Hf3CN2 (P2/m)

The starting structure is that of HfN (Fm-3m), with 1/3 of the N replaced by C in one ordered arrangement.

How was it computed?
VASP relaxed the cell in r2SCAN, with PBE PAW potentials (C, N, Hf_pv), a 520 eV cutoff, Gaussian smearing of 0.1 eV. A copy was also relaxed with the machine-learned potential PET-OMAD-S.

Computing times, on virtual CPUs of a shared server
Method | k-points | One run
r2SCAN (VASP) | 6×11×5 | not given
r2SCAN (GPAW) | 6×11×5 | 16 min on 8 CPUs
SCAN (VASP) | 6×11×5 | not given
PET-OMAD-S | n/a | under 1 s on 1 CPU
One run is the wall time to compute the 12-atom cell from scratch, at fixed geometry with those k-points, plus any analysis of its bands, orbitals and charges, which differs between methods.

The density of states is a broadened average over interpolated bands, and can be 20% or more from the value at the Fermi level itself. The formation energy's elemental references include diamond-cubic C.

Where are the atoms?
The crystal is monoclinic, P2/m (No. 10), with a = 5.581 Å, b = 3.218 Å, c = 7.885 Å, β = 90.0°. Its sites are C 2m (0.168, 0, 0.831); N 1g (1/2, 0, 1/2), 1f (0, 1/2, 1/2), 2n (0.335, 1/2, 0.170); Hf 2m (0.164, 0, 0.332), 2n (0.331, 1/2, 0.669), 1b (0, 1/2, 0), 1d (1/2, 0, 0).

What does the calculation predict?
Method | Formation energy (eV/atom) | Volume per atom (Å³) | Bulk modulus (GPa) | Density of states within 0.4 eV of E_F (states/eV per atom)
r2SCAN | −1.780 | 11.80 | n/a | 0.24
PET-OMAD-S | −1.692 | 11.65 | 252 | n/a

It has no band gap in r2SCAN, and the states at the Fermi level are mainly Hf d.

What is known of its stability?
At 0 K, PET-OMAD-S finds no imaginary vibration in a supercell of 24 atoms.